Monoclinic Ir5Pt3Ni2 from first principles

This crystal was built from Ir4Ni (R-3m) by replacing 37.5% of the Ir by Pt in an ordered pattern.

Structure relaxed by PBEsol in a DFT program. Also run on that structure: r2SCAN. Relaxed separately: the machine-learned potential SevenNet-l3i5.

Computing times, on virtual CPUs of a shared AMD EPYC server
Method | k-points | One run
PBEsol | 12×7×12 | 3.5 min on 16 CPUs
r2SCAN | 12×7×12 | 5.3 min on 4 CPUs
SevenNet-l3i5 | n/a | under 1 s on 1 CPU
One run is the wall time to compute the 10-atom cell from scratch, at fixed geometry with those k-points, plus any analysis of its bands, orbitals and charges, which differs between methods.

The density of states is a broadened average over interpolated bands, and can be 20% or more from the value at the Fermi level itself. The spins were started parallel, and another order may lie lower.

Formation energy (eV/atom): PBEsol gives 0.056, SevenNet-l3i5 gives 0.056
Spin moment per atom (μB): PBEsol gives 0.05, r2SCAN gives 0.17
Volume per atom (Å³): PBEsol gives 13.72, SevenNet-l3i5 gives 14.32
Bulk modulus (GPa): SevenNet-l3i5 gives 236
Density of states within 0.4 eV of E_F (states/eV per atom): PBEsol gives 1.36, r2SCAN gives 1.06

It has no band gap in PBEsol, and the states at the Fermi level are mainly Ir d, Ni d and Pt d.

At 0 K, SevenNet-l3i5 finds no imaginary vibration in a supercell of 80 atoms. In PBEsol it is unstable against its elements.

Monoclinic, Cm (No. 8), with a = 21.671 Å, b = 2.707 Å, c = 4.688 Å, β = 94.0°
Ni 2a (0.9998, 0, 0.999), 2a (0.4998, 0, 0.504)
Ir 2a (0.3006, 0, 0.096), 2a (0.8031, 0, 0.603), 2a (0.7005, 0, 0.902), 2a (0.5932, 0, 0.195), 2a (0.4043, 0, 0.801)
Pt 2a (0.1986, 0, 0.399), 2a (0.0944, 0, 0.699), 2a (0.9058, 0, 0.301)